Relaxed structures: Ca3SnF2

Biaxial strain was applied to Ca3SnF2 in the (001) plane. Positive strain is tensile. Indices refer to the conventional cell of the ordered crystal (Cmcm). The atoms and the rest of the lattice relaxed, so that the only stress is the imposed one.

Ca3SnF2 (Cmcm), relaxed in WC (SIESTA):
{"group": "Cmcm", "cell": {"a": 8.917, "b": 11.513, "c": 5.259}, "sites": [["Ca", "4c", 0, 0.1125, 0.25], ["Ca", "8g", 0.2009, 0.3862, 0.25], ["F", "8e", 0.153, 0, 0], ["Sn", "4c", 0, 0.3058, 0.75]]}

Ca3SnF2 (Cmcm), -0.8% biaxial strain in the (001) plane, relaxed in r2SCAN (our DFT code):
{"group": "Cmcm", "cell": {"a": 8.904, "b": 11.52, "c": 5.289}, "sites": [["Ca", "4c", 0, 0.1122, 0.25], ["Ca", "8g", 0.2008, 0.3872, 0.25], ["F", "8e", 0.1525, 0, 0], ["Sn", "4c", 0, 0.3056, 0.75]]}

Ca3SnF2 (Cmcm), -0.8% biaxial strain in the (001) plane, relaxed in PBEsol (our DFT code):
{"group": "Cmcm", "cell": {"a": 8.834, "b": 11.384, "c": 5.271}, "sites": [["Ca", "4c", 0, 0.1128, 0.75], ["Ca", "8g", 0.2002, 0.3872, 0.75], ["F", "8e", 0.1527, 0, 0], ["Sn", "4c", 0, 0.3071, 0.25]]}

Ca3SnF2 (Cmcm), -0.8% biaxial strain in the (001) plane, relaxed in WC (SIESTA):
{"group": "Cmcm", "cell": {"a": 8.846, "b": 11.42, "c": 5.286}, "sites": [["Ca", "4c", 0, 0.1132, 0.25], ["Ca", "8g", 0.2005, 0.3868, 0.25], ["F", "8e", 0.1527, 0, 0], ["Sn", "4c", 0, 0.3072, 0.75]]}

Ca3SnF2 (Cmcm), +0.8% biaxial strain in the (001) plane, relaxed in r2SCAN (our DFT code):
{"group": "Cmcm", "cell": {"a": 9.048, "b": 11.706, "c": 5.238}, "sites": [["Ca", "4c", 0, 0.1106, 0.25], ["Ca", "8g", 0.2017, 0.3859, 0.25], ["F", "8e", 0.1533, 0, 0], ["Sn", "4c", 0, 0.3026, 0.75]]}

Ca3SnF2 (Cmcm), +0.8% biaxial strain in the (001) plane, relaxed in PBEsol (our DFT code):
{"group": "Cmcm", "cell": {"a": 8.977, "b": 11.568, "c": 5.218}, "sites": [["Ca", "4c", 0, 0.1113, 0.75], ["Ca", "8g", 0.2011, 0.386, 0.75], ["F", "8e", 0.1534, 0, 0], ["Sn", "4c", 0, 0.3042, 0.25]]}

Ca3SnF2 (Cmcm), +0.8% biaxial strain in the (001) plane, relaxed in WC (SIESTA):
{"group": "Cmcm", "cell": {"a": 8.989, "b": 11.604, "c": 5.233}, "sites": [["Ca", "4c", 0, 0.1117, 0.75], ["Ca", "8g", 0.2012, 0.3856, 0.75], ["F", "8e", 0.1535, 0, 0], ["Sn", "4c", 0, 0.3044, 0.25]]}

Ca3SnF2 (Cmcm), +1.6% biaxial strain in the (001) plane, relaxed in r2SCAN (our DFT code):
{"group": "Cmcm", "cell": {"a": 9.119, "b": 11.799, "c": 5.214}, "sites": [["Ca", "4c", 0, 0.1097, 0.25], ["Ca", "8g", 0.2022, 0.3852, 0.25], ["F", "8e", 0.1538, 0, 0], ["Sn", "4c", 0, 0.301, 0.75]]}

Ca3SnF2 (Cmcm), +1.6% biaxial strain in the (001) plane, relaxed in PBEsol (our DFT code):
{"group": "Cmcm", "cell": {"a": 9.048, "b": 11.66, "c": 5.193}, "sites": [["Ca", "4c", 0, 0.1105, 0.75], ["Ca", "8g", 0.2015, 0.3853, 0.75], ["F", "8e", 0.1539, 0, 0], ["Sn", "4c", 0, 0.3025, 0.25]]}

Ca3SnF2 (Cmcm), +1.6% biaxial strain in the (001) plane, relaxed in r2SCAN+D3(BJ) (our DFT code):
{"group": "Cmcm", "cell": {"a": 9.063, "b": 11.707, "c": 5.193}, "sites": [["Ca", "4c", 0, 0.1107, 0.25], ["Ca", "8g", 0.2013, 0.3856, 0.25], ["F", "8e", 0.1535, 0, 0], ["Sn", "4c", 0, 0.3021, 0.75]]}

Ca3SnF2 (Cmcm), +1.6% biaxial strain in the (001) plane, relaxed in WC (SIESTA):
{"group": "Cmcm", "cell": {"a": 9.06, "b": 11.696, "c": 5.207}, "sites": [["Ca", "4c", 0, 0.1109, 0.75], ["Ca", "8g", 0.2016, 0.3851, 0.75], ["F", "8e", 0.1537, 0, 0], ["Sn", "4c", 0, 0.303, 0.25]]}

Ca3SnF2 (Cmcm), +1.6% biaxial strain in the (001) plane, other dimensions held, relaxed in r2SCAN (our DFT code):
{"group": "Cmcm", "cell": {"a": 9.119, "b": 11.799, "c": 5.263}, "sites": [["Ca", "4c", 0, 0.1094, 0.25], ["Ca", "8g", 0.2026, 0.3856, 0.25], ["F", "8e", 0.1535, 0, 0], ["Sn", "4c", 0, 0.3015, 0.75]]}

Ca3SnF2 (Cmcm), +1.6% biaxial strain in the (001) plane, other dimensions held, relaxed in PBEsol (our DFT code):
{"group": "Cmcm", "cell": {"a": 9.048, "b": 11.66, "c": 5.244}, "sites": [["Ca", "4c", 0, 0.1101, 0.75], ["Ca", "8g", 0.202, 0.3857, 0.75], ["F", "8e", 0.1536, 0, 0], ["Sn", "4c", 0, 0.3031, 0.25]]}

Ca3SnF2 (Cmcm), +1.6% biaxial strain in the (001) plane, other dimensions held, relaxed in WC (SIESTA):
{"group": "Cmcm", "cell": {"a": 9.06, "b": 11.696, "c": 5.259}, "sites": [["Ca", "4c", 0, 0.1106, 0.75], ["Ca", "8g", 0.202, 0.3855, 0.75], ["F", "8e", 0.1535, 0, 0], ["Sn", "4c", 0, 0.3036, 0.25]]}
